Crystal record: RbAsCl4 (C2)

RbAsCl4 was built from RbAsF4 (P1) by replacing F by Cl.

PBEsol: plane-wave DFT (our DFT code), gave the structure
HSE06: hybrid DFT (our DFT code), at the PBEsol geometry
SevenNet-l3i5: machine-learned potential, relaxed for itself
DSH: dielectric-dependent hybrid DFT (our DFT code), at the PBEsol geometry

Computing times, on virtual CPUs of a shared AMD EPYC server
Method | k-points | One run
PBEsol (our DFT code) | 6×6×6 | 57 s on 1 CPU
HSE06 (our DFT code) | 3×3×3 | 49 s on 1 CPU
DSH (our DFT code) | 3×3×3 | 75 s on 1 CPU
SevenNet-l3i5 | n/a | under 1 s on 1 CPU
One run is the wall time to compute the 6-atom cell from scratch, at fixed geometry with those k-points, plus any analysis of its bands, orbitals and charges, which differs between methods. One run of DSH (our DFT code) leaves out the run for its permittivity.

DSH is the doubly screened hybrid on PBE, with full exact exchange at short range, a share 1/ε∞ at long range, and a range that follows from the valence electrons' density. By the cell's electronic permittivity in r2SCAN, 1/ε∞ is 34.8%.

The crystal is monoclinic (C2). Its primitive cell in POSCAR format:
RbAsCl4
1.0
5.3229 0.146 0.5001
2.4811 5.086 0.706
1.951 1.2707 7.462
Cl As Rb
4 1 1
Direct
0.334 0.3954 0.8696
0.6139 0.8192 0.5118
0.5799 0.5935 0.1797
0.9258 0.1697 0.5375
0.4852 0.4944 0.5246
0.9521 0.9944 0.0246

Rb has 8 Cl at 3.35 to 3.59 Å; As has 4 Cl at 2.22 to 2.46 Å.

Band gap (eV): PBEsol gives 3.01, HSE06 gives 4.11, DSH gives 5.82
Formation energy (eV/atom): PBEsol gives −1.176, SevenNet-l3i5 gives −1.181
Volume per atom (Å³): PBEsol gives 31.89, SevenNet-l3i5 gives 35.00
Bulk modulus (GPa): PBEsol gives 8, SevenNet-l3i5 gives 7
Harmonic-mean electron mass (m_e): PBEsol gives 1.081
Shear modulus (GPa): PBEsol gives 2, SevenNet-l3i5 gives 3
Debye temperature from elasticity (K): PBEsol gives 86, SevenNet-l3i5 gives 110

In PBEsol the gap is indirect; the valence edge is mainly Cl p; the conduction edge is mainly As p and Cl p. OFR2 in the program VASP has no result, as it failed a test of convergence. r2SCAN in the program VASP has no result, as its relaxation didn't settle in 14 steps.

At 0 K, PBEsol finds no imaginary vibration at the zone centre.